Relaxed structures: TaWCo6

In TaWCo6, the spins of the Co atoms were started parallel, alternating in sign from one plane of Co to the next, or absent. The atoms, the lattice and the sizes of the moments relaxed in each state.

TaWCo6 (P-6m2), spins ferromagnetic, relaxed in PBE (GPAW):
{"group": "P-6m2", "cell": {"a": 5.141, "c": 4.132}, "sites": [["Co", "3j", 0.5048, 0.0095, 0], ["Co", "3k", 0.3498, 0.1749, 0.5], ["Ta", "1a", 0, 0, 0], ["W", "1d", "1/3", "2/3", 0.5]]}

TaWCo6 (P-6m2), spins ferromagnetic, relaxed in PBEsol (VASP) (doubtful):
{"group": "P-6m2", "cell": {"a": 5.069, "c": 4.066}, "sites": [["Co", "3j", 0.5056, 0.0111, 0], ["Co", "3k", 0.351, 0.1755, 0.5], ["Ta", "1a", 0, 0, 0], ["W", "1d", "1/3", "2/3", 0.5]]}

TaWCo6 (P-6m2), spins ferromagnetic, relaxed in MS2 (VASP) (doubtful):
{"group": "P-6m2", "cell": {"a": 5.068, "c": 4.085}, "sites": [["Co", "3j", 0.5044, 0.0088, 0], ["Co", "3k", 0.3481, 0.174, 0.5], ["Ta", "1a", 0, 0, 0], ["W", "1d", "1/3", "2/3", 0.5]]}

TaWCo6 (P-6m2), spins alternating (0001) planes, relaxed in PBE (GPAW):
{"group": "P-6m2", "cell": {"a": 5.139, "c": 4.125}, "sites": [["Co", "3j", 0.505, 0.01, 0], ["Co", "3k", 0.3502, 0.1751, 0.5], ["Ta", "1a", 0, 0, 0], ["W", "1d", "1/3", "2/3", 0.5]]}

TaWCo6 (P-6m2), spins alternating (0001) planes, relaxed in PBEsol (VASP):
{"group": "P-6m2", "cell": {"a": 5.069, "c": 4.066}, "sites": [["Co", "3j", 0.5056, 0.0111, 0], ["Co", "3k", 0.351, 0.1755, 0.5], ["Ta", "1a", 0, 0, 0], ["W", "1d", "1/3", "2/3", 0.5]]}

TaWCo6 (P-6m2), no spin, relaxed in PBE (GPAW):
{"group": "P-6m2", "cell": {"a": 5.139, "c": 4.125}, "sites": [["Co", "3j", 0.505, 0.0099, 0], ["Co", "3k", 0.3502, 0.1751, 0.5], ["Ta", "1a", 0, 0, 0], ["W", "1d", "1/3", "2/3", 0.5]]}

TaWCo6 (P-6m2), no spin, relaxed in PBEsol (VASP):
{"group": "P-6m2", "cell": {"a": 5.069, "c": 4.066}, "sites": [["Co", "3j", 0.5056, 0.0112, 0], ["Co", "3k", 0.351, 0.1755, 0.5], ["Ta", "1a", 0, 0, 0], ["W", "1d", "1/3", "2/3", 0.5]]}

TaWCo6 (P-6m2), no spin, relaxed in MS2 (VASP):
{"group": "P-6m2", "cell": {"a": 5.058, "c": 4.064}, "sites": [["Co", "3j", 0.5048, 0.0095, 0], ["Co", "3k", 0.3515, 0.1757, 0.5], ["Ta", "1a", 0, 0, 0], ["W", "1d", "1/3", "2/3", 0.5]]}
